Relaxed structures: LaScO3

One point defect at a time was put into LaScO3: La-on-Sc antisite; La vacancy; Sc-on-La antisite. The perfect cell has 30 atoms. Its lattice was held, and the atoms relaxed.

A neutral La-on-Sc antisite in LaScO3 (P21/m), 30-atom cell, relaxed in HSE06:
30
Lattice="0.993 -3.9941 -6.0562 -5.7221 0 -5.1653 0.993 7.9883 -6.0562" pbc="T T T"
La -2.615 4.957 -14.273
O -3.668 3.016 -13.241
O -2.233 1.049 -12.006
O -2.202 4.982 -11.852
Sc -0.133 4.987 -11.852
Sc -2.562 2.995 -11.505
O -0.516 2.987 -11.477
La -3.05 -0.965 -11.322
O 0.933 1.024 -10.178
O 1.036 5.035 -10.192
O -2.726 2.947 -9.536
O -2.75 7.012 -9.503
O -2.636 -0.992 -9.098
La -0.182 -0.965 -8.987
La -0.102 2.978 -9.002
La -3.599 4.991 -8.407
La -3.622 1.036 -8.264
O -0.932 4.954 -7.802
O -0.818 -3.018 -7.738
O -0.834 1.065 -7.712
O -4.692 3.021 -7.421
O -4.73 -1.047 -7.099
O -3.262 0.96 -5.868
Sc -1.19 1.038 -5.779
Sc -1.179 4.96 -5.831
Sc -3.571 -1.018 -5.427
O -1.519 -0.995 -5.423
O -1.618 3.002 -5.298
O 0.024 0.923 -4.158
La -1.096 -1.005 -2.912

A neutral La-on-Sc antisite in LaScO3 (P21/m), 30-atom cell, relaxed in PBEsol:
30
Lattice="0.9502 -3.9826 -6.0324 -5.668 0 -5.1766 0.9502 7.9652 -6.0324" pbc="T T T"
La -2.622 4.941 -14.229
O -3.679 3.004 -13.222
O -2.281 1.042 -11.962
O -2.24 4.967 -11.809
Sc -0.181 4.97 -11.827
Sc -2.595 2.984 -11.47
O -0.555 2.974 -11.458
La -3.122 -0.958 -11.275
O 0.988 5.022 -10.166
O 0.875 1.012 -10.141
O -2.707 2.942 -9.497
O -2.727 6.989 -9.464
O -2.626 -0.991 -9.076
La -0.219 -0.963 -8.977
La -0.149 2.969 -8.996
La -3.566 4.977 -8.381
La -3.584 1.032 -8.236
O -0.973 4.939 -7.802
O -0.868 -3.012 -7.743
O -0.896 1.064 -7.713
O -4.645 3.014 -7.412
O -4.691 -1.042 -7.106
O -3.27 0.964 -5.838
Sc -1.205 1.045 -5.771
Sc -1.191 4.937 -5.825
Sc -3.558 -1.013 -5.416
O -1.511 -0.989 -5.431
O -1.638 2.996 -5.294
O 0.019 0.927 -4.153
La -1.097 -1.004 -2.93

A neutral La-on-Sc antisite in LaScO3 (P21/m), 30-atom cell, relaxed in r2SCAN:
30
Lattice="0.96 -4.0165 -6.0602 -5.7149 0 -5.1986 0.96 8.033 -6.0602" pbc="T T T"
La -2.642 4.981 -14.294
O -3.709 3.034 -13.27
O -2.297 1.052 -12
Sc -0.181 5.013 -11.882
O -2.254 5.009 -11.844
Sc -2.609 3.009 -11.522
O -0.557 3.001 -11.529
La -3.157 -0.965 -11.322
O 0.887 1.027 -10.2
O 1.012 5.07 -10.232
O -2.729 2.966 -9.543
O -2.749 7.046 -9.507
O -2.653 -0.996 -9.111
La -0.224 -0.967 -9.018
La -0.144 2.994 -9.031
La -3.598 5.017 -8.426
La -3.617 1.047 -8.271
O -0.868 -3.037 -7.777
O -0.976 4.978 -7.835
O -0.897 1.077 -7.744
O -4.696 3.04 -7.443
O -4.738 -1.055 -7.119
Sc -1.202 4.978 -5.852
O -3.297 0.97 -5.846
Sc -1.215 1.053 -5.797
O -1.525 -0.998 -5.476
Sc -3.583 -1.022 -5.438
O -1.639 3.019 -5.329
O 0.035 0.921 -4.194
La -1.101 -1.014 -2.935

A neutral La vacancy in LaScO3 (P21/m), 30-atom cell, spin-polarized, relaxed in HSE06:
29
Lattice="0.993 -3.9941 -6.0562 -5.7221 0 -5.1653 0.993 7.9883 -6.0562" pbc="T T T"
O -3.9 2.712 -12.904
O -2.199 1.074 -12.008
Sc -0.285 5.041 -12.015
O -2.33 5.005 -11.853
Sc -2.589 -0.976 -11.506
O -0.486 3.05 -11.458
Sc -2.51 3.059 -11.443
O 0.84 4.799 -10.281
O 0.918 1.027 -10.129
O -2.639 -0.671 -9.584
O -2.681 2.974 -9.481
O -2.609 6.764 -9.446
La -0.166 -0.994 -8.993
La -0.243 2.955 -8.942
La -3.616 4.944 -8.37
La -3.625 0.99 -8.345
O -0.912 1.015 -7.758
O -0.826 4.968 -7.759
O -0.578 -3.001 -7.745
O -4.642 3.035 -7.218
O -4.856 -0.879 -6.938
O -3.228 0.985 -5.834
Sc -1.166 1.01 -5.802
Sc -1.133 5.003 -5.815
O -1.526 3.016 -5.463
O -1.525 -1.006 -5.401
Sc -3.562 -1.009 -5.309
O -0.061 0.993 -4.108
La -1.299 -0.96 -2.902

A neutral La vacancy in LaScO3 (P21/m), 30-atom cell, spin-polarized, relaxed in PBEsol:
29
Lattice="0.9502 -3.9826 -6.0324 -5.668 0 -5.1766 0.9502 7.9652 -6.0324" pbc="T T T"
O -3.857 2.691 -12.994
O -2.241 0.989 -11.877
Sc -0.313 4.969 -11.932
O -2.376 4.982 -11.753
O -0.587 2.978 -11.495
Sc -2.62 -0.993 -11.402
Sc -2.63 2.999 -11.439
O 0.886 0.993 -10.099
O 0.563 4.968 -10.148
O -2.638 -0.751 -9.455
O -2.744 2.971 -9.459
O -2.604 6.763 -9.479
La -0.171 3.015 -8.981
La -0.21 -0.968 -8.945
La -3.61 1.009 -8.283
La -3.564 4.963 -8.309
O -0.975 1.051 -7.796
O -0.957 4.935 -7.752
O -0.453 -3.04 -7.701
O -4.62 3.023 -7.158
O -4.862 -0.739 -6.945
O -3.189 1.019 -5.802
Sc -1.141 1.022 -5.823
Sc -1.142 4.97 -5.796
O -1.526 -0.989 -5.569
Sc -3.573 -0.984 -5.401
O -1.525 2.995 -5.377
O -0.045 0.984 -4.138
La -1.148 -1.066 -2.989

A neutral La vacancy in LaScO3 (P21/m), 30-atom cell, spin-polarized, relaxed in r2SCAN:
29
Lattice="0.96 -4.0165 -6.0602 -5.7149 0 -5.1986 0.96 8.033 -6.0602" pbc="T T T"
O -3.955 2.554 -12.855
Sc -0.344 5.067 -12.058
O -2.271 1.079 -11.976
O -2.401 5.048 -11.873
Sc -2.658 -0.998 -11.511
Sc -2.585 3.099 -11.453
O -0.541 3.068 -11.498
O 0.72 4.851 -10.305
O 0.897 1.033 -10.164
O -2.687 -0.724 -9.576
O -2.676 3.007 -9.482
O -2.618 6.817 -9.466
La -0.212 -1.003 -9.013
La -0.21 2.975 -8.936
La -3.629 1.004 -8.357
La -3.603 4.982 -8.382
O -0.572 -3.044 -7.786
O -1 1.022 -7.819
O -0.863 4.997 -7.773
O -4.662 3.052 -7.231
O -4.875 -0.817 -6.948
O -3.236 1.009 -5.821
Sc -1.173 1.031 -5.843
Sc -1.141 5.046 -5.825
O -1.53 -1.001 -5.491
O -1.555 3.053 -5.496
Sc -3.581 -0.994 -5.339
O -0.062 1.015 -4.157
La -1.24 -1.002 -2.961

A neutral Sc-on-La antisite in LaScO3 (P21/m), 30-atom cell, relaxed in HSE06:
30
Lattice="0.993 -3.9941 -6.0562 -5.7221 0 -5.1653 0.993 7.9883 -6.0562" pbc="T T T"
Sc -2.983 5.226 -14.225
O -3.652 3.14 -13.297
O -2.121 5.032 -12.182
O -2.3 1.006 -11.785
Sc -0.074 5.015 -11.849
Sc -2.562 3.074 -11.558
Sc -2.649 -1.088 -11.433
O -0.52 3.024 -11.421
O 0.907 0.995 -10.09
O 0.99 5.037 -10.035
O -2.819 3.085 -9.585
O -2.691 6.874 -9.569
O -2.941 -1.324 -9.431
La -0.107 3.021 -8.964
La -0.081 -1.033 -8.921
La -3.621 1.008 -8.374
La -3.612 5.026 -8.311
O -0.963 1.013 -7.785
O -0.988 4.977 -7.701
O -0.461 -2.996 -7.618
O -4.683 -1.123 -7.22
O -4.608 2.978 -7.189
O -3.22 0.955 -5.942
Sc -1.172 1.003 -5.808
Sc -1.229 4.979 -5.73
Sc -3.537 -1.027 -5.47
O -1.489 -0.989 -5.38
O -1.61 2.976 -5.312
O -0.037 1.017 -4.102
La -1.209 -0.969 -2.878

A neutral Sc-on-La antisite in LaScO3 (P21/m), 30-atom cell, relaxed in PBEsol:
30
Lattice="0.9502 -3.9826 -6.0324 -5.668 0 -5.1766 0.9502 7.9652 -6.0324" pbc="T T T"
Sc -2.983 5.198 -14.186
O -3.671 3.123 -13.266
O -2.169 5.015 -12.128
Sc -0.124 5 -11.814
O -2.338 1 -11.746
Sc -2.592 3.064 -11.519
Sc -2.675 -1.081 -11.406
O -0.556 3.014 -11.4
O 0.845 0.989 -10.056
O 0.942 5.023 -10
O -2.797 3.073 -9.539
O -2.708 6.886 -9.526
O -2.897 -1.322 -9.396
La -0.15 -1.033 -8.917
La -0.164 3.014 -8.95
La -3.596 1 -8.352
La -3.598 5.011 -8.279
O -1.012 1.005 -7.79
O -1.031 4.97 -7.707
O -0.5 -2.987 -7.613
O -4.647 -1.116 -7.228
O -4.585 2.971 -7.191
O -3.217 0.953 -5.929
Sc -1.177 0.997 -5.809
Sc -1.23 4.966 -5.731
Sc -3.531 -1.022 -5.455
O -1.49 -0.987 -5.375
O -1.599 2.967 -5.33
O -0.056 1.011 -4.092
La -1.208 -0.964 -2.89

A neutral Sc-on-La antisite in LaScO3 (P21/m), 30-atom cell, relaxed in r2SCAN:
30
Lattice="0.96 -4.0165 -6.0602 -5.7149 0 -5.1986 0.96 8.033 -6.0602" pbc="T T T"
Sc -3.009 5.241 -14.254
O -3.7 3.154 -13.317
O -2.179 5.058 -12.179
Sc -0.123 5.042 -11.867
O -2.356 1.009 -11.77
Sc -2.607 3.093 -11.573
Sc -2.692 -1.096 -11.457
O -0.559 3.039 -11.465
O 0.856 0.997 -10.111
O 0.957 5.063 -10.052
O -2.821 3.111 -9.589
O -2.735 6.952 -9.575
O -2.92 -1.344 -9.439
La -0.16 3.042 -8.984
La -0.145 -1.043 -8.949
La -3.628 1.011 -8.401
La -3.632 5.058 -8.323
O -1.014 1.014 -7.821
O -1.04 5.013 -7.735
O -0.497 -3.014 -7.641
O -4.686 -1.135 -7.254
O -4.622 2.998 -7.213
O -3.242 0.958 -5.952
Sc -1.189 1.004 -5.835
Sc -1.246 5.008 -5.752
Sc -3.556 -1.03 -5.484
O -1.5 -0.996 -5.412
O -1.614 2.99 -5.367
O -0.051 1.02 -4.122
La -1.216 -0.972 -2.893
